Relaxed structures: OsP4

Films of OsP4 with (001) faces were cut to different thicknesses. Each has the bulk's composition, and bare surfaces. The in-plane lattice was held at the bulk's, and all atoms relaxed.

The (001) surface of OsP4 (P-1), 4.7 Å film, relaxed in r2SCAN:
10
Lattice="4.735 -0.004 0 -1.2956 7.0585 0 0 0 16.998" pbc="T T F"
P 3.217 0.013 6.449
P -0.044 1.78 6.556
Os 4.002 3.616 7.78
P 1.723 0.697 7.912
P 2.609 5.422 7.924
P 3.056 2.104 9.086
P 0.875 4.437 9.074
Os -0.518 6.243 9.218
P 0.089 1.024 10.442
P 1.563 2.787 10.549

The (001) surface of OsP4 (P-1), 4.7 Å film, relaxed in PBEsol:
10
Lattice="4.7083 0.0001 0 -1.2823 7.0312 0 0 0 16.998" pbc="T T F"
P 3.199 0.044 6.434
P -0.043 1.794 6.583
Os 3.964 3.618 7.8
P 1.702 0.715 7.903
P 2.584 5.436 7.924
P 3.053 2.079 9.095
P 0.889 4.389 9.074
Os -0.491 6.207 9.198
P 0.089 1 10.415
P 1.556 2.75 10.564

The (001) surface of OsP4 (P-1), 11.7 Å film, relaxed in r2SCAN:
25
Lattice="4.735 -0.004 0 -1.2956 7.0585 0 0 0 23.9959" pbc="T T F"
P 2.038 6.959 6.606
P 0.233 1.517 6.657
Os 3.987 3.435 7.472
P 2.783 5.388 7.984
P 1.714 0.624 8.07
P 0.758 4.59 8.757
P 2.978 2.22 9
Os -0.478 6.292 9.695
P 1.646 3.393 10.372
P 4.14 1.041 10.504
P 3.406 4.545 11.122
P 1.116 6.982 11.296
Os 0.045 2.804 11.998
P 2.413 5.681 12.7
P 1.418 1.059 12.874
P 0.685 4.564 13.492
P 3.178 2.212 13.624
Os -0.729 6.375 14.301
P 1.847 3.384 14.996
P 4.067 1.015 15.238
P 3.11 4.981 15.926
P 2.042 0.216 16.012
Os 0.838 2.169 16.524
P -0.144 4.091 17.339
P 1.491 5.704 17.39

The (001) surface of OsP4 (P-1), 11.7 Å film, relaxed in PBEsol:
25
Lattice="4.7083 0.0001 0 -1.2823 7.0312 0 0 0 23.9959" pbc="T T F"
P 2.028 6.938 6.617
P 0.224 1.516 6.683
Os 3.962 3.431 7.491
P 2.781 5.375 8.003
P 1.706 0.615 8.089
P 0.755 4.571 8.764
P 2.972 2.21 9.014
Os -0.474 6.274 9.714
P 1.639 3.374 10.384
P 4.135 1.035 10.52
P 3.401 4.529 11.116
P 1.113 6.956 11.299
Os 0.047 2.794 11.998
P 2.407 5.664 12.697
P 1.401 1.059 12.88
P 0.667 4.553 13.476
P 3.163 2.214 13.612
Os -0.715 6.345 14.282
P 1.83 3.378 14.982
P 4.047 1.016 15.232
P 3.096 4.973 15.907
P 2.021 0.213 15.993
Os 0.84 2.156 16.505
P -0.13 4.072 17.313
P 1.491 5.681 17.379

The (001) surface of OsP4 (P-1), 18.7 Å film, relaxed in r2SCAN:
40
Lattice="4.735 -0.004 0 -1.2956 7.0585 0 0 0 30.9939" pbc="T T F"
P 0.232 1.524 6.639
P 2.036 6.966 6.588
Os 3.984 3.441 7.456
P 2.781 5.395 7.967
P 1.713 0.63 8.051
P 0.755 4.595 8.741
P 2.975 2.226 8.983
Os -0.477 6.299 9.677
P 1.644 3.399 10.357
P 4.137 1.047 10.487
P 3.404 4.557 11.103
P 1.115 6.986 11.282
Os 0.034 2.817 11.977
P 2.411 5.675 12.691
P 1.406 1.068 12.847
P 0.69 4.551 13.494
P 3.154 2.253 13.608
Os -0.703 6.354 14.289
P 1.789 3.425 15.068
P 4.063 1.051 15.151
P 2.102 0.299 15.843
P 3.08 4.984 15.926
Os 0.837 2.059 16.704
P 1.715 6.156 17.386
P -0.556 3.862 17.5
P 0.023 0.286 18.147
P 2.458 2.734 18.302
Os 0.1 5.596 19.017
P 3.754 1.423 19.712
P 1.465 3.852 19.891
P 2.028 0.303 20.507
P 3.225 5.01 20.637
Os 0.611 2.114 21.317
P 1.894 6.183 22.011
P -0.621 3.818 22.253
P 4.451 0.72 22.943
P 2.088 3.014 23.027
Os 0.885 4.968 23.538
P 2.833 1.443 24.406
P -0.098 6.889 24.355

The (001) surface of OsP4 (P-1), 18.7 Å film, relaxed in PBEsol:
40
Lattice="4.7083 0.0001 0 -1.2823 7.0312 0 0 0 30.9939" pbc="T T F"
P 2.029 6.937 6.617
P 0.223 1.516 6.683
Os 3.962 3.431 7.491
P 2.782 5.375 8.004
P 1.708 0.616 8.087
P 0.754 4.571 8.765
P 2.971 2.21 9.014
Os -0.47 6.276 9.713
P 1.639 3.375 10.387
P 4.135 1.036 10.519
P 3.401 4.537 11.115
P 1.116 6.953 11.301
Os 0.038 2.8 11.994
P 2.405 5.652 12.708
P 1.39 1.061 12.868
P 0.677 4.532 13.498
P 3.137 2.252 13.612
Os -0.691 6.325 14.29
P 1.78 3.41 15.071
P 4.048 1.052 15.16
P 2.083 0.298 15.834
P 3.069 4.972 15.923
Os 0.832 2.057 16.704
P 1.712 6.13 17.382
P -0.537 3.85 17.496
P 0.033 0.289 18.126
P 2.444 2.73 18.286
Os 0.103 5.582 19
P 3.733 1.428 19.693
P 1.448 3.845 19.879
P 1.996 0.314 20.475
P 3.21 5.007 20.606
Os 0.611 2.106 21.281
P 1.878 6.172 21.98
P -0.613 3.811 22.229
P 4.423 0.734 22.907
P 2.066 3.007 22.99
Os 0.886 4.951 23.503
P -0.083 6.866 24.311
P 2.819 1.445 24.377
